Crystal record: Pb2TlNbO6 (Amm2)

Pb2TlNbO6 was modelled from Pb2InNbO6 (Amm2; itself made from PbZrO3 by substitution) by replacing In by Tl.

Method
PBEsol: plane-wave DFT (Quantum ESPRESSO), gave the structure
HSE06@PBE: hybrid DFT (GPAW), at the PBEsol geometry
MACE-MPA-0: machine-learned potential, relaxed for itself
r2SCAN: meta-GGA DFT (VASP), at the PBEsol geometry

Computing times, on virtual CPUs of a shared server
Method | k-points | One run
PBEsol (Quantum ESPRESSO) | 3×6×6 | 2.6 min on 4 CPUs
r2SCAN (VASP) | 3×6×6 | not given
HSE06@PBE (GPAW) | 2×4×4 | not given
MACE-MPA-0 | n/a | under 1 s on 1 CPU
One run is the wall time to compute the 10-atom cell from scratch, at fixed geometry with those k-points, plus any analysis of its bands, orbitals and charges, which differs between methods.

A machine-learned potential finds that this structure, once disturbed, distorts and gains at least 32 meV per atom. Spin-orbit coupling is left out of the properties listed below, though the crystal holds Pb and Tl.

Structure
The crystal is orthorhombic (Amm2). Its primitive cell in extended XYZ format, in Å:
10
Lattice="8.1301 0 0 0 3.051 3.0829 0 -3.051 3.0829" pbc="T T T"
O 0 -1.461 1.828
O 0 1.461 1.828
O 6.299 0 3.552
O 4.065 -1.783 1.892
O 4.065 1.783 1.892
O 1.832 0 3.552
Nb 0 0 2.95
Tl 4.065 0 3.034
Pb 5.948 0 5.811
Pb 2.182 0 5.811

Nb has 4 O at 1.84 to 1.93 Å; Tl has 6 O at 2.12 to 2.32 Å; Pb has 3 O at 2.29 to 2.42 Å.

Properties
Property | Method and value
Band gap (eV) | PBEsol gives 1.32, HSE06@PBE gives 2.55, r2SCAN gives 1.63
Formation energy (eV/atom) | PBEsol gives −1.559, MACE-MPA-0 gives −1.667
Volume per atom (Å³) | PBEsol gives 15.29, MACE-MPA-0 gives 16.57
Harmonic-mean electron mass (m_e) | r2SCAN gives 0.501

In PBEsol the gap is indirect; the valence edge is mainly O p; the conduction edge is mainly Tl s and O p.

Stability
At 0 K, MACE-MPA-0 finds it unstable against strain.